Relaxed structures: HfCl4

Shear strain was applied to HfCl4 between [010] and [001]. The strain is the decrease of the right angle between them, in hundredths of a radian. Only the atoms relaxed in the strained cells.

HfCl4 (P2/c), +2.25% shear strain between [010] and [001], relaxed in PBE+D3(BJ) (GPAW):
{"group": "P-1", "cell": {"a": 6.176, "b": 6.288, "c": 7.34, "alpha": 89.59, "beta": 88.71, "gamma": 71.22}, "sites": [["Cl", "2i", 0.0015, 0.7306, 0.6083], ["Cl", "2i", 0.0225, 0.7542, 0.1341], ["Cl", "2i", 0.4883, 0.2405, 0.1345], ["Cl", "2i", 0.4928, 0.2715, 0.6104], ["Hf", "2i", 0.2532, 0.5001, 0.3358]]}

HfCl4 (P2/c), +4.5% shear strain between [010] and [001], relaxed in PBE+D3(BJ) (GPAW):
{"group": "P-1", "cell": {"a": 6.177, "b": 6.288, "c": 7.341, "alpha": 89.17, "beta": 87.42, "gamma": 71.22}, "sites": [["Cl", "2i", 0.0011, 0.2685, 0.3925], ["Cl", "2i", 0.0276, 0.7517, 0.1343], ["Cl", "2i", 0.4898, 0.2726, 0.6116], ["Cl", "2i", 0.4936, 0.2376, 0.1351], ["Hf", "2i", 0.2564, 0.5003, 0.3359]]}

HfCl4 (P2/c), +6.75% shear strain between [010] and [001], relaxed in PBE+D3(BJ) (GPAW):
{"group": "P-1", "cell": {"a": 6.179, "b": 6.288, "c": 7.343, "alpha": 88.76, "beta": 86.13, "gamma": 71.21}, "sites": [["Cl", "2i", 0.0036, 0.2676, 0.3932], ["Cl", "2i", 0.0323, 0.7494, 0.1349], ["Cl", "2i", 0.4867, 0.2737, 0.613], ["Cl", "2i", 0.4987, 0.2347, 0.1358], ["Hf", "2i", 0.2595, 0.5005, 0.3362]]}
